Relaxed structures: Y2ZnAl

Films of Y2ZnAl with (110) faces were cut to different thicknesses. Each has the bulk's composition, and bare surfaces. The in-plane lattice was held at the bulk's, and all atoms relaxed.

Y2ZnAl (Fm-3m), relaxed in r2SCAN:
{"group": "Fm-3m", "cell": {"a": 7.183}, "sites": [["Al", "4b", 0, 0, 0.5], ["Y", "8c", 0.25, 0.25, 0.25], ["Zn", "4a", 0, 0, 0]]}

Y2ZnAl (Fm-3m), relaxed in PBEsol:
{"group": "Fm-3m", "cell": {"a": 7.104}, "sites": [["Al", "4b", 0, 0, 0.5], ["Y", "8c", 0.25, 0.25, 0.25], ["Zn", "4a", 0, 0, 0]]}

Y2ZnAl (Fm-3m), relaxed in r2SCAN+D3(BJ)-ATM+SOC:
{"group": "Fm-3m", "cell": {"a": 7.151}, "sites": [["Al", "4b", 0, 0, 0.5], ["Y", "8c", 0.25, 0.25, 0.25], ["Zn", "4a", 0, 0, 0]]}

The (110) surface of Y2ZnAl (Fm-3m), 5.0 Å film, relaxed in r2SCAN:
8
Lattice="5.0795 0 0 0 7.1835 0 0 0 15.5121" pbc="T T F"
Y 0 1.804 6.314
Y 0 5.38 6.314
Al 2.54 0 6.672
Zn 2.54 3.592 6.834
Zn 0 0 8.678
Al 0 3.592 8.84
Y 2.54 1.788 9.198
Y 2.54 5.396 9.198

The (110) surface of Y2ZnAl (Fm-3m), 5.0 Å film, relaxed in PBEsol:
8
Lattice="5.0235 0 0 0 7.1044 0 0 0 15.5121" pbc="T T F"
Y 0 1.787 6.326
Y 0 5.318 6.326
Al 2.512 0 6.682
Zn 2.512 3.552 6.854
Zn 0 0 8.658
Al 0 3.552 8.83
Y 2.512 1.765 9.186
Y 2.512 5.339 9.186

The (110) surface of Y2ZnAl (Fm-3m), 5.0 Å film, relaxed in r2SCAN+D3(BJ)-ATM+SOC:
8
Lattice="5.0565 0 0 0 7.151 0 0 0 15.5121" pbc="T T F"
Y 0 1.798 6.299
Y 0 5.353 6.299
Al 2.528 0 6.69
Zn 2.528 3.575 6.843
Zn 0 0 8.669
Al 0 3.575 8.822
Y 2.528 1.777 9.214
Y 2.528 5.374 9.214

The (110) surface of Y2ZnAl (Fm-3m), 7.5 Å film, relaxed in r2SCAN:
12
Lattice="5.0795 0 0 0 7.1835 0 0 0 18.0242" pbc="T T F"
Al 2.54 0 6.419
Y 0 1.788 6.513
Y 0 5.396 6.513
Zn 2.54 3.592 6.609
Zn 0 0 9.012
Y 2.54 1.783 9.012
Al 0 3.592 9.012
Y 2.54 5.4 9.012
Zn 2.54 3.592 11.415
Y 0 1.788 11.511
Y 0 5.396 11.511
Al 2.54 0 11.605

The (110) surface of Y2ZnAl (Fm-3m), 7.5 Å film, relaxed in PBEsol:
12
Lattice="5.0235 0 0 0 7.1044 0 0 0 18.0242" pbc="T T F"
Al 2.512 0 6.454
Y 0 1.771 6.55
Zn 2.512 3.552 6.645
Y 0 5.333 6.55
Zn 0 0 9.012
Y 2.512 1.761 9.012
Al 0 3.552 9.012
Y 2.512 5.343 9.012
Zn 2.512 3.552 11.379
Y 0 1.771 11.474
Y 0 5.333 11.474
Al 2.512 0 11.571

The (110) surface of Y2ZnAl (Fm-3m), 7.5 Å film, relaxed in r2SCAN+D3(BJ)-ATM+SOC:
12
Lattice="5.0565 0 0 0 7.151 0 0 0 18.0242" pbc="T T F"
Al 2.528 0 6.423
Y 0 1.78 6.513
Y 0 5.371 6.513
Zn 2.528 3.575 6.622
Zn 0 0 9.012
Y 2.528 1.772 9.012
Al 0 3.575 9.012
Y 2.528 5.379 9.012
Zn 2.528 3.575 11.403
Y 0 1.78 11.512
Y 0 5.371 11.512
Al 2.528 0 11.602

The (110) surface of Y2ZnAl (Fm-3m), 10.0 Å film, relaxed in r2SCAN:
16
Lattice="5.0795 0 0 0 7.1835 0 0 0 20.5362" pbc="T T F"
Y 0 1.789 6.401
Y 0 5.394 6.401
Al 2.54 0 6.488
Zn 2.54 3.592 6.66
Zn 0 0 8.913
Al 0 3.592 8.895
Y 2.54 1.785 9.099
Y 2.54 5.398 9.099
Y 0 1.806 11.437
Y 0 5.377 11.437
Al 2.54 0 11.641
Zn 2.54 3.592 11.623
Zn 0 0 13.876
Al 0 3.592 14.048
Y 2.54 1.802 14.135
Y 2.54 5.381 14.135

The (110) surface of Y2ZnAl (Fm-3m), 10.0 Å film, relaxed in PBEsol:
16
Lattice="5.0235 0 0 0 7.1044 0 0 0 20.5362" pbc="T T F"
Al 2.512 0 6.526
Y 0 1.772 6.453
Y 0 5.332 6.453
Zn 2.512 3.552 6.717
Zn 0 0 8.925
Al 0 3.552 8.916
Y 2.512 1.765 9.113
Y 2.512 5.339 9.113
Y 0 1.787 11.423
Y 0 5.317 11.423
Al 2.512 0 11.621
Zn 2.512 3.552 11.611
Zn 0 0 13.819
Al 0 3.552 14.01
Y 2.512 1.78 14.083
Y 2.512 5.324 14.083

The (110) surface of Y2ZnAl (Fm-3m), 10.0 Å film, relaxed in r2SCAN+D3(BJ)-ATM+SOC:
16
Lattice="5.0565 0 0 0 7.151 0 0 0 20.5362" pbc="T T F"
Y 0 1.784 6.399
Y 0 5.367 6.399
Al 2.528 0 6.508
Zn 2.528 3.575 6.681
Zn 0 0 8.903
Al 0 3.575 8.889
Y 2.528 1.777 9.109
Y 2.528 5.374 9.109
Y 0 1.799 11.427
Y 0 5.352 11.427
Al 2.528 0 11.647
Zn 2.528 3.575 11.633
Zn 0 0 13.856
Al 0 3.575 14.029
Y 2.528 1.791 14.137
Y 2.528 5.36 14.137

The (110) surface of Y2ZnAl (Fm-3m), 12.6 Å film, relaxed in r2SCAN:
20
Lattice="5.0795 0 0 0 7.1835 0 0 0 23.0483" pbc="T T F"
Al 2.54 0 6.398
Y 0 1.776 6.427
Y 0 5.407 6.427
Zn 2.54 3.592 6.62
Zn 0 0 8.98
Y 2.54 1.788 9.022
Al 0 3.592 8.955
Y 2.54 5.395 9.022
Al 2.54 0 11.524
Y 0 1.811 11.524
Zn 2.54 3.592 11.524
Y 0 5.372 11.524
Y 2.54 1.788 14.026
Y 2.54 5.395 14.026
Zn 0 0 14.069
Al 0 3.592 14.093
Zn 2.54 3.592 16.429
Y 0 1.776 16.621
Y 0 5.407 16.621
Al 2.54 0 16.651

The (110) surface of Y2ZnAl (Fm-3m), 12.6 Å film, relaxed in PBEsol:
20
Lattice="5.0235 0 0 0 7.1044 0 0 0 23.0483" pbc="T T F"
Al 2.512 0 6.458
Y 0 1.759 6.496
Y 0 5.346 6.496
Zn 2.512 3.552 6.695
Zn 0 0 9.007
Al 0 3.552 8.987
Y 2.512 1.768 9.056
Y 2.512 5.337 9.056
Al 2.512 0 11.524
Y 0 1.789 11.524
Zn 2.512 3.552 11.524
Y 0 5.315 11.524
Zn 0 0 14.041
Y 2.512 1.768 13.992
Y 2.512 5.337 13.992
Al 0 3.552 14.061
Zn 2.512 3.552 16.354
Al 2.512 0 16.59
Y 0 1.759 16.552
Y 0 5.346 16.552

The (110) surface of Y2ZnAl (Fm-3m), 12.6 Å film, relaxed in r2SCAN+D3(BJ)-ATM+SOC:
20
Lattice="5.0565 0 0 0 7.151 0 0 0 23.0483" pbc="T T F"
Al 2.528 0 6.412
Y 0 1.769 6.436
Y 0 5.382 6.436
Zn 2.528 3.575 6.642
Zn 0 0 8.991
Y 2.528 1.778 9.034
Al 0 3.575 8.961
Y 2.528 5.373 9.034
Al 2.528 0 11.524
Y 0 1.802 11.524
Zn 2.528 3.575 11.524
Y 0 5.349 11.524
Y 2.528 1.778 14.014
Y 2.528 5.373 14.014
Zn 0 0 14.058
Al 0 3.575 14.087
Zn 2.528 3.575 16.407
Al 2.528 0 16.637
Y 0 1.769 16.613
Y 0 5.382 16.613
